Relaxed structures: InGaNAs

Films of InGaNAs with (11-20) faces were cut to different thicknesses. Each has the bulk's composition, and bare surfaces. Indices refer to the conventional cell of the ordered crystal (P3m1). The in-plane lattice was held at the bulk's, and all atoms relaxed.

The (11-20) surface of InGaNAs (P3m1), 7.5 Å film, relaxed in PBEsol (Quantum ESPRESSO):
16
Lattice="6.1884 0 0 0 6.4889 0 0 0 18.6263" pbc="T T F"
As 3.717 5.57 5.919
N 0.981 3.391 6.95
Ga 2.812 3.581 6.894
In 6.051 5.14 6.937
Ga 2.857 6.37 8.118
N 0.91 6.429 8.319
In 0.347 2.044 8.431
As 3.86 2.082 8.473
In 0.347 5.289 10.196
As 3.86 5.326 10.154
N 0.91 3.185 10.307
Ga 2.857 3.126 10.509
N 0.981 0.146 11.677
Ga 2.812 0.337 11.732
In 6.051 1.896 11.69
As 3.717 2.325 12.707
